Relaxed structures: ZrTiO4

Films of ZrTiO4 with (100) faces were cut to different thicknesses. Each has the bulk's composition, and bare surfaces. Indices refer to the conventional cell of the ordered crystal (C2/m). The in-plane lattice was held at the bulk's, and all atoms relaxed.

The (100) surface of ZrTiO4 (C2/m), 6.1 Å film, relaxed in PBEsol (VASP):
12
Lattice="3.8672 0 0 0 6.7688 0 0 0 17.5637" pbc="T T F"
O 0 6.253 6.598
O 0 2.692 6.705
Ti 0 1.01 7.505
Zr 0 4.442 7.578
O 1.934 1.14 8.013
O 1.934 4.674 8.221
O 0 0.232 9.343
O 0 3.766 9.551
Zr 1.934 0.464 9.985
Ti 1.934 3.896 10.059
O 1.934 2.214 10.859
O 1.934 5.422 10.966

The (100) surface of ZrTiO4 (C2/m), 12.2 Å film, relaxed in PBEsol (VASP):
24
Lattice="3.8672 0 0 0 6.7688 0 0 0 23.6422" pbc="T T F"
O 0 2.83 6.603
O 0 6.675 6.944
Zr 0 4.634 7.393
Ti 0 1.44 7.829
O 1.934 4.724 7.922
O 1.934 1.68 8.464
O 0 3.659 9.241
O 0 0.572 9.724
Ti 1.934 3.814 9.734
Zr 1.934 0.588 10.372
O 1.934 5.331 10.555
O 1.934 2.558 11.136
O 1.934 0.485 12.506
O 1.934 4.481 13.087
Zr 1.934 2.455 13.27
O 0 2.472 13.918
Ti 1.934 5.998 13.908
O 0 6.153 14.401
O 1.934 1.363 15.178
O 1.934 5.089 15.72
Ti 0 1.603 15.813
Zr 0 5.178 16.249
O 0 3.137 16.698
O 0 0.213 17.039

The (100) surface of ZrTiO4 (C2/m), 18.2 Å film, relaxed in PBEsol (VASP):
36
Lattice="3.8672 0 0 0 6.7688 0 0 0 29.7207" pbc="T T F"
O 0 2.827 6.611
O 0 6.692 6.97
Zr 0 4.644 7.372
Ti 0 1.453 7.861
O 1.934 4.743 7.899
O 1.934 1.697 8.492
O 0 3.692 9.224
Ti 1.934 3.844 9.698
O 0 0.603 9.773
Zr 1.934 0.594 10.435
O 1.934 5.334 10.571
O 1.934 2.616 11.114
O 1.934 0.533 12.537
Zr 1.934 2.608 13.182
O 1.934 4.624 13.366
O 0 2.474 13.731
Ti 1.934 6.218 14.091
O 0 6.44 14.612
O 1.934 1.509 15.108
Ti 0 1.731 15.629
O 1.934 5.475 15.989
O 0 3.325 16.354
Zr 0 5.341 16.538
O 0 0.647 17.183
O 0 5.333 18.606
O 0 2.615 19.15
Zr 0 0.587 19.286
O 1.934 0.578 19.948
Ti 0 4.106 20.022
O 1.934 4.257 20.497
O 0 6.253 21.229
O 0 3.206 21.821
Ti 1.934 6.496 21.86
Zr 1.934 3.306 22.349
O 1.934 1.257 22.75
O 1.934 5.122 23.11
